Relaxed structures: NbFeSb

Shear strain was applied to NbFeSb between [001] and [110]. The strain is the decrease of the right angle between them, in hundredths of a radian. Indices refer to the conventional cell of the ordered crystal (F-43m). Only the atoms relaxed in the strained cells.

NbFeSb (F-43m), relaxed in MS2 (GPAW):
{"group": "F-43m", "cell": {"a": 5.891}, "sites": [["Fe", "4c", 0.25, 0.25, 0.25], ["Nb", "4a", 0, 0, 0], ["Sb", "4b", 0, 0, 0.5]]}

NbFeSb (F-43m), +2.25% shear strain between [001] and [110], relaxed in r2SCAN (VASP):
{"group": "Cm", "cell": {"a": 7.177, "b": 4.188, "c": 4.188, "beta": 124.4}, "sites": [["Fe", "2a", 0.25, 0.5, 0.2478], ["Nb", "2a", 0.0001, 0, 0.0002], ["Sb", "2a", 0.4999, 0, 0.502]]}

NbFeSb (F-43m), +2.25% shear strain between [001] and [110], relaxed in PBEsol (GPAW):
{"group": "Cm", "cell": {"a": 7.134, "b": 4.163, "c": 4.163, "beta": 124.4}, "sites": [["Fe", "2a", 0.25, 0.5, 0.2479], ["Nb", "2a", 0.0001, 0, 0.9999], ["Sb", "2a", 0.4999, 0, 0.5022]]}

NbFeSb (F-43m), +4.5% shear strain between [001] and [110], relaxed in r2SCAN (VASP):
{"group": "Cm", "cell": {"a": 7.1, "b": 4.188, "c": 4.189, "beta": 123.54}, "sites": [["Fe", "2a", 0.25, 0.5, 0.2456], ["Nb", "2a", 0.0003, 0, 0.0006], ["Sb", "2a", 0.4997, 0, 0.5038]]}

NbFeSb (F-43m), +4.5% shear strain between [001] and [110], relaxed in PBEsol (GPAW):
{"group": "Cm", "cell": {"a": 7.057, "b": 4.163, "c": 4.164, "beta": 123.54}, "sites": [["Fe", "2a", 0.25, 0.5, 0.2458], ["Nb", "2a", 0.0003, 0, 0.9998], ["Sb", "2a", 0.4997, 0, 0.5043]]}

NbFeSb (F-43m), +6.75% shear strain between [001] and [110], relaxed in r2SCAN (VASP):
{"group": "Cm", "cell": {"a": 7.024, "b": 4.188, "c": 4.191, "beta": 122.67}, "sites": [["Fe", "2a", 0.25, 0.5, 0.2436], ["Nb", "2a", 0.0006, 0, 0.0009], ["Sb", "2a", 0.4994, 0, 0.5056]]}

NbFeSb (F-43m), +6.75% shear strain between [001] and [110], relaxed in PBEsol (GPAW):
{"group": "Cm", "cell": {"a": 6.981, "b": 4.163, "c": 4.165, "beta": 122.67}, "sites": [["Fe", "2a", 0.25, 0.5, 0.2439], ["Nb", "2a", 0.0006, 0, 0.9998], ["Sb", "2a", 0.4994, 0, 0.5064]]}

NbFeSb (F-43m), +6.75% shear strain between [001] and [110], relaxed in PBEsol+U (VASP):
{"group": "Cm", "cell": {"a": 6.959, "b": 4.149, "c": 4.152, "beta": 122.67}, "sites": [["Fe", "2a", 0.2499, 0.5, 0.2435], ["Nb", "2a", 0.0007, 0, 0.0008], ["Sb", "2a", 0.4994, 0, 0.5057]]}

NbFeSb (F-43m), +6.75% shear strain between [001] and [110], relaxed in MS2 (GPAW):
{"group": "Cm", "cell": {"a": 6.986, "b": 4.165, "c": 4.168, "beta": 122.67}, "sites": [["Fe", "2a", 0.2499, 0.5, 0.2442], ["Nb", "2a", 0.0007, 0, 0.9998], ["Sb", "2a", 0.4994, 0, 0.506]]}
